Crystal record: Hf2Ta3WC6 (C2)

The starting structure is that of TaC (Fm-3m), with 1/6 of the Ta replaced by W and 1/3 of the Ta replaced by Hf in one ordered arrangement.

PBE: plane-wave DFT (GPAW), gave the structure
SevenNet-l3i5: machine-learned potential, relaxed for itself

Computing times, on virtual CPUs of a shared server
Method | k-points | One run
PBE (GPAW) | 8×8×7 | 5.5 min on 8 CPUs
SevenNet-l3i5 | n/a | under 1 s on 1 CPU
One run is the wall time to compute the 12-atom cell from scratch, at fixed geometry with those k-points, plus any analysis of its bands, orbitals and charges, which differs between methods.

The density of states is a broadened average over interpolated bands, and can be 20% or more from the value at the Fermi level itself. The formation energy's elemental references include diamond-cubic C.

data_Hf2Ta3WC6
_symmetry_space_group_name_H-M 'C2'
_symmetry_Int_Tables_number 5
_cell_length_a 5.525
_cell_length_b 9.577
_cell_length_c 5.52
_cell_angle_alpha 90
_cell_angle_beta 109.51
_cell_angle_gamma 90
loop_
_atom_site_label
_atom_site_fract_x
_atom_site_fract_y
_atom_site_fract_z
C1 0.2578 0.4983 0.2546
C2 0.2428 0.1684 0.2463
C3 0.2491 0.3332 0.7485
Hf1 0 0.5015 0.5
Hf2 0 0.6656 0
Ta1 0 0.9992 0
Ta2 0 0.3334 0
Ta3 0 0.832 0.5
W1 0 0.1687 0.5

Property | PBE | SevenNet-l3i5
Formation energy (eV/atom) | −0.655 | −0.662
Volume per atom (Å³) | 11.47 | 11.55
Bulk modulus (GPa) | n/a | 284
Density of states within 0.4 eV of E_F (states/eV per atom) | 0.30 | n/a

It has no band gap in PBE.

At 0 K, SevenNet-l3i5 finds no imaginary vibration at the zone centre.